Computed properties of ZrRuGe2Si2 (C2)

ZrRuGe2Si2 was modelled from TiNiGe2Si2 (C2; itself made from TiSi2 by substitution) by replacing Ti by Zr, then replacing Ni by Ru.

PBEsol: plane-wave DFT, gave the structure
MACE-MPA-0: machine-learned potential, relaxed for itself
r2SCAN+rVV10: meta-GGA DFT, relaxed for itself

Computing times, on virtual CPUs of a shared Intel Xeon (Granite Rapids) server
Method | k-points | One run
PBEsol | 10×10×9 | 2.8 min on 2 CPUs
r2SCAN+rVV10 | 10×10×9 | 1.7 min on 2 CPUs
MACE-MPA-0 | n/a | under 1 s on 1 CPU
One run is the wall time to compute the 6-atom cell from scratch, at fixed geometry with those k-points, plus any analysis of its bands, orbitals and charges, which differs between methods.

A machine-learned potential finds that this structure, once disturbed, distorts and gains at least 12 meV per atom. The density of states is a broadened average over interpolated bands, and can be 20% or more from the value at the Fermi level itself. The orbitals' densities at the program's own Fermi level add up to more than the PBEsol density of states. Two such values in three are over 10% too low, and some by half.

Formation energy (eV/atom): PBEsol gives −0.369, MACE-MPA-0 gives −0.263, r2SCAN+rVV10 gives −0.251
Volume per atom (Å³): PBEsol gives 15.08, MACE-MPA-0 gives 15.66, r2SCAN+rVV10 gives 15.24
Density of states at E_F (states/eV per atom): PBEsol gives 0.23, r2SCAN+rVV10 gives 0.20

It has no band gap in PBEsol.

At 0 K, MACE-MPA-0 finds it unstable, with imaginary vibration at the zone centre (down to 25i cm⁻¹).

The crystal is monoclinic (C2). Its primitive cell in JSON:
{"lattice_angstrom": [[2.4103, -4.1857, 0.0063], [2.4103, 4.1857, 0.0063], [-2.4023, 0.0, 4.4781]], "species": ["Si", "Si", "Zr", "Ru", "Ge", "Ge"], "fractional": [[0.1672, 0.8328, 0.0], [0.4159, 0.5841, 0.5], [0.7474, 0.2526, 0.5], [0.4946, 0.5054, 0.0], [0.8398, 0.1602, 0.0], [0.0851, 0.9149, 0.5]]}